Relaxed structures: C3I3N3

In C3I3N3 at 3 GPa, every N atom was replaced by P, As or Sb. Each began in the structure of C3I3N3, and the atoms and the lattice relaxed at 3 GPa within its symmetry.

C3I3N3 (R-3c), at 3 GPa, relaxed in LDA (CP2K):
{"group": "R-3c", "cell": {"a": 7.481, "c": 19.847}, "sites": [["C", "18e", 0, 0.1735, 0.25], ["I", "18e", 0, 0.4539, 0.25], ["N", "18e", 0, 0.1807, 0.75]]}

C3I3P3 (R-3c), at 3 GPa, relaxed in HSE06+D3 (VASP):
{"group": "R-3c", "cell": {"a": 8.623, "c": 19.781}, "sites": [["C", "18e", 0, 0.1833, 0.75], ["I", "18e", 0, 0.4261, 0.75], ["P", "18e", 0, 0.2096, 0.25]]}

C3I3P3 (R-3c), at 3 GPa, relaxed in rVV10 (our DFT code):
{"group": "R-3c", "cell": {"a": 8.688, "c": 19.842}, "sites": [["C", "18e", 0, 0.184, 0.75], ["I", "18e", 0, 0.4309, 0.75], ["P", "18e", 0, 0.2109, 0.25]]}

C3I3P3 (R-3c), at 3 GPa, relaxed in r2SCAN+D3(BJ) (our DFT code):
{"group": "R-3c", "cell": {"a": 8.625, "c": 19.653}, "sites": [["C", "18e", 0, 0.1839, 0.75], ["I", "18e", 0, 0.4293, 0.75], ["P", "18e", 0, 0.2105, 0.25]]}

C3I3P3 (R-3c), at 3 GPa, relaxed in LDA (CP2K):
{"group": "R-3c", "cell": {"a": 8.542, "c": 19.019}, "sites": [["C", "18e", 0, 0.1845, 0.75], ["I", "18e", 0, 0.434, 0.75], ["P", "18e", 0, 0.2116, 0.25]]}

C3I3As3 (R-3c), at 3 GPa, relaxed in HSE06+D3 (VASP):
{"group": "R-3c", "cell": {"a": 8.964, "c": 19.881}, "sites": [["As", "18e", 0, 0.2179, 0.25], ["C", "18e", 0, 0.1877, 0.75], ["I", "18e", 0, 0.4204, 0.75]]}

C3I3As3 (R-3c), at 3 GPa, relaxed in rVV10 (our DFT code):
{"group": "R-3c", "cell": {"a": 9.05, "c": 19.938}, "sites": [["As", "18e", 0, 0.2196, 0.25], ["C", "18e", 0, 0.1882, 0.75], ["I", "18e", 0, 0.4238, 0.75]]}

C3I3As3 (R-3c), at 3 GPa, relaxed in r2SCAN+D3(BJ) (our DFT code):
{"group": "R-3c", "cell": {"a": 8.976, "c": 19.771}, "sites": [["As", "18e", 0, 0.2181, 0.25], ["C", "18e", 0, 0.1873, 0.75], ["I", "18e", 0, 0.4216, 0.75]]}

C3I3As3 (R-3c), at 3 GPa, relaxed in LDA (CP2K):
{"group": "R-3c", "cell": {"a": 8.872, "c": 19.056}, "sites": [["As", "18e", 0, 0.2202, 0.25], ["C", "18e", 0, 0.1881, 0.75], ["I", "18e", 0, 0.4262, 0.75]]}

C3I3Sb3 (R-3c), at 3 GPa, relaxed in HSE06+D3 (VASP):
{"group": "R-3c", "cell": {"a": 9.51, "c": 19.544}, "sites": [["C", "18e", 0, 0.1942, 0.75], ["I", "18e", 0, 0.4149, 0.75], ["Sb", "18e", 0, 0.2292, 0.25]]}

C3I3Sb3 (R-3c), at 3 GPa, relaxed in rVV10 (our DFT code):
{"group": "R-3c", "cell": {"a": 9.593, "c": 19.944}, "sites": [["C", "18e", 0, 0.1947, 0.75], ["I", "18e", 0, 0.4186, 0.75], ["Sb", "18e", 0, 0.2308, 0.25]]}

C3I3Sb3 (R-3c), at 3 GPa, relaxed in r2SCAN+D3(BJ) (our DFT code):
{"group": "R-3c", "cell": {"a": 9.528, "c": 19.535}, "sites": [["C", "18e", 0, 0.1935, 0.75], ["I", "18e", 0, 0.4159, 0.75], ["Sb", "18e", 0, 0.2294, 0.25]]}

C3I3Sb3 (R-3c), at 3 GPa, relaxed in LDA (CP2K):
{"group": "R-3c", "cell": {"a": 9.422, "c": 19.335}, "sites": [["C", "18e", 0, 0.195, 0.75], ["I", "18e", 0, 0.4206, 0.75], ["Sb", "18e", 0, 0.23, 0.25]]}
